Magnetic moments of VWFe21C6 (F-43m)

The starting structure is that of WFe22B6 (F-43m), with the Fe on one of its sites replaced by V, and B replaced by C.

Method
VASP relaxed the atoms and the lattice in PBE, with PBE PAW potentials (C, V_pv, Fe_pv, W_sv), a 520 eV cutoff, Gaussian smearing of 0.1 eV and 5×5×5 k-points along the computed cell's own vectors. The spins are collinear and spin–orbit coupling is left out, so no moment has an orbital part. An atom's moment is the part within a sphere round it, so the atoms' moments needn't add up to the cell's. In a test, such moments on V to Ni lay typically 0.2 to 0.4 μB from measured ordered moments.

Computing times, on virtual CPUs of a shared server
Method | k-points | Work | Runs | Total CPU time
PBE (VASP) | 5×5×5 | 1 cell of 29 atoms, relaxed | 3 | 3.3 h
A total includes any relaxation, mostly from another method's geometry, and further runs for band edges, spin states, other properties or references, whose cells and meshes can differ.

The PBE formation energy is against the pure elements, each relaxed by the same method, and has no fitted corrections. In a test on known compounds, such values lay typically 0.05 eV per atom from measured enthalpies, and over 0.18 in one case of ten. It doesn't show whether the crystal is stable against other compounds.

Structure
The crystal is cubic (F-43m). Its 29-atom cell in extended XYZ format, in Å:
29
Lattice="0 5.2282 5.2282 5.2282 0 5.2282 5.2282 5.2282 0" pbc="T T T"
C 5.228 5.228 2.908
C 5.228 7.549 5.228
C 2.908 5.228 5.228
C 5.228 5.228 7.549
C 5.228 2.908 5.228
C 7.549 5.228 5.228
V 7.842 7.842 7.842
Fe 0 0 0
Fe 1.775 3.453 5.226
Fe 1.775 0.002 1.775
Fe 5.226 3.453 1.775
Fe 1.775 1.775 0.002
Fe 1.775 5.226 3.453
Fe 5.226 1.775 3.453
Fe 3.453 3.453 0.002
Fe 3.453 0.002 3.453
Fe 0.002 3.453 3.453
Fe 3.453 1.775 5.226
Fe 3.453 5.226 1.775
Fe 0.002 1.775 1.775
Fe 3.99 6.467 3.99
Fe 3.99 3.99 6.467
Fe 6.467 6.467 6.467
Fe 6.467 3.99 3.99
Fe 6.432 4.024 6.432
Fe 6.432 6.432 4.024
Fe 4.024 4.024 4.024
Fe 4.024 6.432 6.432
W 2.614 2.614 2.614

Spin moments in μB, in the same order of atoms:
PBE: −0.10 −0.10 −0.10 −0.10 −0.10 −0.10 −1.13 2.48 2.11 2.11 2.11 2.11 2.11 2.11 2.11 2.11 2.11 2.11 2.11 2.11 1.50 1.50 1.50 1.50 1.05 1.05 1.05 1.05 −0.44

Results
Net spin moment of the 29-atom cell: PBE gives 35.16 μB
Formation energy: PBE gives −0.010 eV/atom
Volume: PBE gives 9.86 Å³ per atom

In PBE the state given has antiparallel spins that don't cancel, and no gap or one of under 0.1 eV. Its spins started with sizes of 2.5 μB on V and 3 μB on Fe. The crystal was relaxed from a start with parallel spins. No other order was tried, so the true one is left open. The relaxation kept the symmetry of the atoms and their starting spins. Any distortions of under 0.02 Å were then averaged out.